WMoN2 (Pmc21)

The starting structure is that of MoN (P6_3mc), with half of the Mo replaced by W in one ordered arrangement.

We optimised the atoms and lattice with plane-wave r2SCAN in our DFT code, keeping the symmetry. For comparison we relaxed it with PBEsol (our DFT code), the machine-learned potential SevenNet-l3i5 and optB86b-vdW (VASP).

Computing times, on virtual CPUs of a shared Intel Xeon (Granite Rapids) server
Method | k-points | One run
r2SCAN (our DFT code) | 13×8×7 | 4.7 min on 1 CPU
r2SCAN (VASP) | 13×8×7 | not given
PBEsol (our DFT code) | 13×8×7 | 1.7 min on 1 CPU
optB86b-vdW (VASP) | 13×8×7 | not given
LAK (VASP) | 13×8×7 | not given
SevenNet-l3i5 | n/a | under 1 s on 1 CPU
One run is the wall time to compute the 8-atom cell from scratch, at fixed geometry with those k-points, plus any analysis of its bands, orbitals and charges, which differs between methods.

The density of states is a broadened average over interpolated bands, and can be 20% or more from the value at the Fermi level itself.

The crystal is orthorhombic (Pmc21). Its primitive cell in POSCAR format:
WMoN2
1.0
0 0 2.8531
-5.0138 0 0
0 -5.6585 0
N Mo W
4 2 2
Direct
0.5 0.8372 0.7593
0 0.6737 0.2225
0.5 0.1628 0.2593
0 0.3263 0.7225
0.5 0.5261 0.4882
0.5 0.4739 0.9882
0 0.0287 0.9936
0 0.9713 0.4936

At 0 K, PBEsol finds no imaginary vibration at the zone centre, though SevenNet-l3i5 finds it unstable, with imaginary vibration in a supercell of 32 atoms (down to 65i cm⁻¹).

Property | Method and value
Formation energy (eV/atom) | r2SCAN gives −0.404, PBEsol gives −0.507, SevenNet-l3i5 gives −0.344
Volume per atom (Å³) | r2SCAN gives 10.12, PBEsol gives 9.90, SevenNet-l3i5 gives 10.36, optB86b-vdW gives 10.09
Bulk modulus (GPa) | PBEsol gives 380, SevenNet-l3i5 gives 332
Density of states at E_F (states/eV per atom) | r2SCAN gives 0.35, PBEsol gives 0.41, optB86b-vdW gives 0.42
Shear modulus (GPa) | PBEsol gives 234, SevenNet-l3i5 gives 108
Debye temperature from elasticity (K) | PBEsol gives 655, SevenNet-l3i5 gives 455
Highest phonon at Γ (cm⁻¹) | PBEsol gives 656, SevenNet-l3i5 gives 545

It has no band gap in r2SCAN, and the states at the Fermi level are mainly Mo d and W d.